Relaxed structures: YHfCoNi

Films of YHfCoNi with (010) faces were cut to different thicknesses. Each has the bulk's composition, and bare surfaces. Indices refer to the conventional cell of the ordered crystal (Pmc21). The in-plane lattice was held at the bulk's, and all atoms relaxed.

YHfCoNi (Pmc21), relaxed in PBE (GPAW):
{"group": "Pmc2_1", "cell": {"a": 4.222, "b": 5.143, "c": 6.582}, "sites": [["Co", "2a", 0, 0.3656, 0.0356], ["Hf", "2a", 0, 0.1164, 0.6818], ["Ni", "2b", 0.5, 0.1, 0.9616], ["Y", "2b", 0.5, 0.3891, 0.321]]}

The (010) surface of YHfCoNi (Pmc21), 5.1 Å film, relaxed in PBE (GPAW):
8
Lattice="6.581 0 0 0 4.2235 0 0 0 17.0134" pbc="T T F"
Y 1.236 1.056 6.42
Co 3.025 3.168 6.764
Ni 3.556 1.056 8.022
Hf 5.345 3.168 8.118
Hf 2.055 3.168 8.895
Ni 0.265 1.056 8.992
Co 6.315 3.168 10.249
Y 4.526 1.056 10.593

The (010) surface of YHfCoNi (Pmc21), 10.3 Å film, relaxed in PBE (GPAW):
16
Lattice="6.581 0 0 0 4.2235 0 0 0 22.1489" pbc="T T F"
Y 1.286 1.056 6.429
Co 3.116 3.168 6.843
Ni 3.621 1.056 7.89
Hf 5.39 3.168 8.091
Ni 0.215 1.056 8.882
Hf 2.026 3.168 9.022
Co 6.264 3.168 10.442
Y 4.406 1.056 10.536
Y 1.115 1.056 11.613
Co 2.974 3.168 11.707
Hf 5.316 3.168 13.127
Ni 3.506 1.056 13.267
Hf 2.1 3.168 14.058
Ni 0.33 1.056 14.259
Co 6.406 3.168 15.306
Y 4.577 1.056 15.72

The (010) surface of YHfCoNi (Pmc21), 15.4 Å film, relaxed in PBE (GPAW):
24
Lattice="6.581 0 0 0 4.2235 0 0 0 27.2844" pbc="T T F"
Y 1.316 1.056 6.427
Co 3.14 3.168 6.852
Ni 3.648 1.056 7.879
Hf 5.429 3.168 8.075
Ni 0.244 1.056 8.882
Hf 2.05 3.168 9.031
Co 6.287 3.168 10.434
Y 4.427 1.056 10.516
Y 1.13 1.056 11.622
Co 3.006 3.168 11.743
Ni 3.488 1.056 13.136
Hf 5.322 3.168 13.069
Ni 0.197 1.056 14.149
Hf 2.032 3.168 14.216
Co 6.296 3.168 15.541
Y 4.42 1.056 15.662
Y 1.136 1.056 16.769
Co 2.997 3.168 16.851
Hf 5.341 3.168 18.253
Ni 3.535 1.056 18.403
Hf 2.138 3.168 19.21
Ni 0.357 1.056 19.405
Co 6.431 3.168 20.432
Y 4.606 1.056 20.858
